Relaxed structures: MnFePtNi5

Biaxial strain was applied to MnFePtNi5 in the (100) plane. Positive strain is tensile. Indices refer to the conventional cell of the ordered crystal (P4/mmm). The atoms and the rest of the lattice relaxed, so that the only stress is the imposed one.

MnFePtNi5 (P4/mmm), -2% biaxial strain in the (100) plane, spin-polarized, relaxed in PBEsol (VASP):
{"group": "Pmmm", "cell": {"a": 3.515, "b": 3.666, "c": 6.961}, "sites": [["Fe", "1c", 0, 0, 0.5], ["Mn", "1a", 0, 0, 0], ["Ni", "1f", 0.5, 0.5, 0], ["Ni", "2r", 0, 0.5, 0.2411], ["Ni", "2s", 0.5, 0, 0.2444], ["Pt", "1h", 0.5, 0.5, 0.5]]}

MnFePtNi5 (P4/mmm), -3% biaxial strain in the (100) plane, spin-polarized, relaxed in PBEsol (VASP):
{"group": "Pmmm", "cell": {"a": 3.479, "b": 3.707, "c": 6.89}, "sites": [["Fe", "1c", 0, 0, 0.5], ["Mn", "1a", 0, 0, 0], ["Ni", "1f", 0.5, 0.5, 0], ["Ni", "2r", 0, 0.5, 0.24], ["Ni", "2s", 0.5, 0, 0.2449], ["Pt", "1h", 0.5, 0.5, 0.5]]}

MnFePtNi5 (P4/mmm), -3% biaxial strain in the (100) plane, other dimensions held, spin-polarized, relaxed in PBEsol (VASP):
{"group": "Pmmm", "cell": {"a": 3.479, "b": 3.587, "c": 6.89}, "sites": [["Fe", "1c", 0, 0, 0.5], ["Mn", "1a", 0, 0, 0], ["Ni", "1f", 0.5, 0.5, 0], ["Ni", "2r", 0, 0.5, 0.2408], ["Ni", "2s", 0.5, 0, 0.243], ["Pt", "1h", 0.5, 0.5, 0.5]]}
